Computed properties of WNi2 (C2/m)

This crystal was derived from TaCo2 (C2/m) by replacing Ta by W, then replacing Co by Ni.

Our DFT code relaxed the cell in r2SCAN, with our DFT code's soft PAW datasets, plane waves to 500 eV, Gaussian smearing of 0.1 eV. A copy was also relaxed with the hybrid HSE06 (our DFT code) and PBEsol (our DFT code).

Computing times, on virtual CPUs of a shared AMD EPYC server
Method | k-points | One run
r2SCAN (our DFT code) | 11×11×7 | 93 s on 1 CPU
r2SCAN (VASP) | 11×11×7 | not given
PBEsol (our DFT code) | 11×11×7 | 60 s on 1 CPU
SCAN+rVV10 (VASP) | 11×11×7 | not given
r2SCAN+rVV10 (our DFT code) | 11×11×7 | 62 s on 1 CPU
HSE06 (our DFT code) | 9×9×6 | 51 s on 6 CPUs
HISS (our DFT code) | 9×9×6 | 51 s on 6 CPUs
RPA@r2SCAN (VASP) | n/a | not given
One run is the wall time to compute the 6-atom cell from scratch, at fixed geometry with those k-points, plus any analysis of its bands, orbitals and charges, which differs between methods. The RPA's time for a cell covers about twenty starts of its program, on the primitive cell and several k-meshes, which count as one run.

The properties listed below are for a state with no moment on Ni. HSE06 tends to make a metal's bands too wide and its moments too large, so a GGA is often nearer to measurement. The density of states is a broadened average over interpolated bands, and can be 20% or more from the value at the Fermi level itself.

data_WNi2
_symmetry_space_group_name_H-M 'C2/m'
_symmetry_Int_Tables_number 12
_cell_length_a 8.335
_cell_length_b 3.493
_cell_length_c 5.322
_cell_angle_alpha 90
_cell_angle_beta 109.44
_cell_angle_gamma 90
loop_
_atom_site_label
_atom_site_fract_x
_atom_site_fract_y
_atom_site_fract_z
Ni1 0 0 0
Ni2 0 0 0.5
Ni3 0.3331 0 0.6639
W1 0.336 0 0.1787

At 0 K, PBEsol finds no imaginary vibration at the zone centre. In r2SCAN it is unstable against its elements. The RPA's numerical error is about 5 meV per atom in a crystal with a clear gap and 15 in one without, or at times three times that, so it doesn't resolve smaller differences. Its formation energies count from magnetic elements whose own energies can be 0.1 to 0.2 eV per atom off. In RPA@r2SCAN (VASP), at the r2SCAN geometry, this crystal's formation energy from the elements is 0.072 eV/atom.

Property | r2SCAN | HSE06 | PBEsol
Formation energy (eV/atom) | 0.060 | 0.173 | −0.013
Volume per atom (Å³) | 12.18 | 12.11 | 12.07
Bulk modulus (GPa) | n/a | 267 | 272
Density of states at E_F (states/eV per atom) | 0.82 | 0.51 | 0.87
Shear modulus (GPa) | n/a | 101 | 103
Debye temperature from elasticity (K) | n/a | 394 | 398

It has no band gap in r2SCAN, and the states at the Fermi level are mainly Ni d and W d. It has none in HSE06 or HISS either. The force field EAM has no result, as it relaxes the crystal to another structure.